Computed properties of Ti7NbS8 (P-6m2)

This crystal was modelled from TiS (P-6m2) by replacing 12.5% of the Ti by Hf in an ordered pattern, then replacing Hf by Nb.

How was it computed?
r2SCAN: meta-GGA DFT (VASP), gave the structure
PBEsol: plane-wave DFT (GPAW), relaxed for itself
PET-MAD-S 1.6: machine-learned potential, relaxed for itself

Computing times, on virtual CPUs of a shared Intel Xeon server
Method | k-points | One run
r2SCAN (VASP) | 5×5×5 | not given
r2SCAN (GPAW) | 5×5×5 | 4.2 min on 8 CPUs
PBEsol (GPAW) | 5×5×5 | 3.1 min on 4 CPUs
SCAN (VASP) | 5×5×5 | not given
MVS (VASP) | 5×5×5 | not given
PET-MAD-S 1.6 | n/a | under 1 s on 1 CPU
One run is the wall time to compute the 16-atom cell from scratch, at fixed geometry with those k-points, plus any analysis of its bands, orbitals and charges, which differs between methods.

The formation energy's elemental references include the S8 molecule. The density of states is a broadened average over interpolated bands, and can be 20% or more from the value at the Fermi level itself.

Where are the atoms?
The crystal is hexagonal (P-6m2). Its primitive cell in extended XYZ format, in Å:
16
Lattice="0 0 6.4371 6.5513 0 0 -3.2756 5.6736 0" pbc="T T T"
S 0 1.909 1.621
S -1.623 4.719 1.621
S 3.276 1.891 1.606
S 1.623 4.719 1.621
S 0 1.909 4.816
S -1.623 4.719 4.816
S 3.276 1.891 4.831
S 1.623 4.719 4.816
Nb 0 0 0
Ti -1.632 2.84 0
Ti 0 5.667 0
Ti 1.632 2.84 0
Ti 0 0 3.219
Ti 4.899 2.828 3.219
Ti 3.276 0.017 3.219
Ti 1.653 2.828 3.219

What does the calculation predict?
Property | r2SCAN | PBEsol | PET-MAD-S 1.6
Formation energy (eV/atom) | −1.597 | −1.593 | −1.610
Volume per atom (Å³) | 14.95 | 14.43 | 15.02
Bulk modulus (GPa) | n/a | n/a | 124
Density of states within 0.4 eV of E_F (states/eV per atom) | 0.37 | 0.39 | n/a

It has no band gap in r2SCAN, and the states at the Fermi level are mainly Ti d. The tight-binding model GFN1-xTB disagrees on the density of states within 0.4 eV of E_F, giving 2.49 states/eV per atom.

What is known of its stability?
At 0 K, PET-MAD-S 1.6 finds no imaginary vibration at the zone centre.